Relaxed structures: ZrTa2TiSi4

Hydrostatic pressure was applied to ZrTa2TiSi4. The atoms and the lattice relaxed at each pressure.

ZrTa2TiSi4 (Pmmm), unstable to distortion according to a learned potential, relaxed in PBE (VASP):
{"group": "Pmmm", "cell": {"a": 3.661, "b": 4.659, "c": 7.563}, "sites": [["Si", "2q", 0, 0, 0.2631], ["Si", "2t", 0.5, 0.5, 0.2534], ["Ta", "1e", 0, 0.5, 0], ["Ta", "1g", 0, 0.5, 0.5], ["Ti", "1d", 0.5, 0, 0.5], ["Zr", "1b", 0.5, 0, 0]]}

ZrTa2TiSi4 (Pmmm), at 1.5 GPa, relaxed in PBEsol (Quantum ESPRESSO):
{"group": "Pmmm", "cell": {"a": 3.613, "b": 4.55, "c": 7.52}, "sites": [["Si", "2q", 0, 0, 0.2628], ["Si", "2t", 0.5, 0.5, 0.2537], ["Ta", "1e", 0, 0.5, 0], ["Ta", "1g", 0, 0.5, 0.5], ["Ti", "1d", 0.5, 0, 0.5], ["Zr", "1b", 0.5, 0, 0]]}

ZrTa2TiSi4 (Pmmm), at 3 GPa, relaxed in PBEsol (Quantum ESPRESSO):
{"group": "Pmmm", "cell": {"a": 3.604, "b": 4.527, "c": 7.508}, "sites": [["Si", "2q", 0, 0, 0.2628], ["Si", "2t", 0.5, 0.5, 0.2538], ["Ta", "1e", 0, 0.5, 0], ["Ta", "1g", 0, 0.5, 0.5], ["Ti", "1d", 0.5, 0, 0.5], ["Zr", "1b", 0.5, 0, 0]]}

ZrTa2TiSi4 (Pmmm), at 4.5 GPa, relaxed in PBEsol (Quantum ESPRESSO):
{"group": "Pmmm", "cell": {"a": 3.594, "b": 4.505, "c": 7.497}, "sites": [["Si", "2q", 0, 0, 0.2627], ["Si", "2t", 0.5, 0.5, 0.2539], ["Ta", "1e", 0, 0.5, 0], ["Ta", "1g", 0, 0.5, 0.5], ["Ti", "1d", 0.5, 0, 0.5], ["Zr", "1b", 0.5, 0, 0]]}

ZrTa2TiSi4 (Pmmm), at 6 GPa, relaxed in PBEsol (Quantum ESPRESSO):
{"group": "Pmmm", "cell": {"a": 3.585, "b": 4.484, "c": 7.487}, "sites": [["Si", "2q", 0, 0, 0.2627], ["Si", "2t", 0.5, 0.5, 0.2539], ["Ta", "1e", 0, 0.5, 0], ["Ta", "1g", 0, 0.5, 0.5], ["Ti", "1d", 0.5, 0, 0.5], ["Zr", "1b", 0.5, 0, 0]]}

ZrTa2TiSi4 (Pmmm), at 6 GPa, relaxed in PBE (VASP):
{"group": "Pmmm", "cell": {"a": 3.623, "b": 4.558, "c": 7.512}, "sites": [["Si", "2q", 0, 0, 0.2628], ["Si", "2t", 0.5, 0.5, 0.2537], ["Ta", "1e", 0, 0.5, 0], ["Ta", "1g", 0, 0.5, 0.5], ["Ti", "1d", 0.5, 0, 0.5], ["Zr", "1b", 0.5, 0, 0]]}
